Relaxed structures: Mn2NiPt9

In Mn2NiPt9, every Ni atom was replaced by Fe, Co or Hf. Each began in the structure of Mn2NiPt9, and the atoms and the lattice relaxed within its symmetry.

Mn2CoPt9 (P-3m1), spin-polarized, not the ground state, relaxed in r2SCAN:
{"group": "P-3m1", "cell": {"a": 5.51, "c": 6.76}, "sites": [["Co", "1a", 0, 0, 0], ["Mn", "2d", "1/3", "2/3", 0.3358], ["Pt", "3e", 0, 0.5, 0], ["Pt", "6i", 0.1659, 0.3318, 0.6686]]}

Mn2CoPt9 (P-3m1), spin-polarized, not the ground state, relaxed in HSE06:
{"group": "P-3m1", "cell": {"a": 5.524, "c": 6.777}, "sites": [["Co", "1a", 0, 0, 0], ["Mn", "2d", "1/3", "2/3", 0.3351], ["Pt", "3e", 0, 0.5, 0], ["Pt", "6i", 0.1661, 0.3323, 0.6681]]}

HfMn2Pt9 (P-3m1), spin-polarized, relaxed in r2SCAN:
{"group": "P-3m1", "cell": {"a": 5.584, "c": 6.831}, "sites": [["Hf", "1a", 0, 0, 0], ["Mn", "2d", "1/3", "2/3", 0.3298], ["Pt", "3e", 0, 0.5, 0], ["Pt", "6i", 0.1673, 0.3347, 0.6649]]}

HfMn2Pt9 (P-3m1), spin-polarized, relaxed in HSE06 (doubtful):
{"group": "P-3m1", "cell": {"a": 5.589, "c": 6.837}, "sites": [["Hf", "1a", 0, 0, 0], ["Mn", "2d", "1/3", "2/3", 0.3306], ["Pt", "3e", 0, 0.5, 0], ["Pt", "6i", 0.1669, 0.3339, 0.6659]]}
